LiSrP (R-3m)

This crystal was derived from NaSrP (R-3m) by replacing Na by Li.

The geometry is from r2SCAN (VASP, 520 eV cutoff) under symmetry constraints. Single-point runs followed with G0W0@r2SCAN (VASP).

Computing times, on virtual CPUs of a shared Intel Xeon server
Method | k-points | One run
r2SCAN (VASP) | 6×6×6 | 3.2 min on 1 CPU
HSE06 (VASP) | 3×3×3 | 5.8 min on 1 CPU
G0W0@r2SCAN (VASP) | 4×4×4 | 9.4 min on 16 CPUs
evGW@r2SCAN (VASP) | 2×2×2 | 8 min on 2 CPUs
One run is the wall time to compute the 6-atom cell from scratch, at fixed geometry with those k-points, plus any analysis of its bands, orbitals and charges, which differs between methods.

The G0W0@r2SCAN gap is rough, as its basis and k-mesh aren't fully converged. The formation energy's elemental references include orthorhombic P. For the thermal conductivity, force constants were fitted to randomly displaced supercells, with k-meshes of their own, for the phonons' Boltzmann equation with three-phonon, four-phonon and isotope scattering. The crystal is perfect, ordered and at its 0 K volume, and conduction and scattering by electrons are left out. With r2SCAN or PBEsol, half of about 90 measured crystals came within a fifth and nine in ten within a factor of 2, not counting the softest and most anharmonic, for which no value is given. Where no program gave Born charges under r2SCAN, PBEsol's were used, which in eleven tests changed a value by up to 4%. A learned potential lacks long-range dipole forces, and is typically 10 to 25% from DFT.

data_LiSrP
_symmetry_space_group_name_H-M 'R-3m'
_symmetry_Int_Tables_number 166
_cell_length_a 4.515
_cell_length_b 4.515
_cell_length_c 27.441
_cell_angle_alpha 90
_cell_angle_beta 90
_cell_angle_gamma 120
loop_
_atom_site_label
_atom_site_fract_x
_atom_site_fract_y
_atom_site_fract_z
Li1 0 0 0.1614
P1 0 0 0
P2 0 0 0.5
Sr1 0 0 0.3883

At 0 K, PBEsol in the program VASP finds no imaginary vibration at the zone centre.

Band gap (eV): r2SCAN gives 1.80, G0W0@r2SCAN gives 2.29
Formation energy (eV/atom): r2SCAN gives −1.056
Volume per atom (Å³): r2SCAN gives 26.91
Mean lattice thermal conductivity at 300 K (W/(m K)): r2SCAN gives 5.83

In r2SCAN the gap is direct; the valence edge is mainly P p; the conduction edge is mainly P s and Sr s. evGW@r2SCAN tends to overestimate gaps. The self-consistent evGW@r2SCAN in the program VASP gives a band gap of 2.31 eV.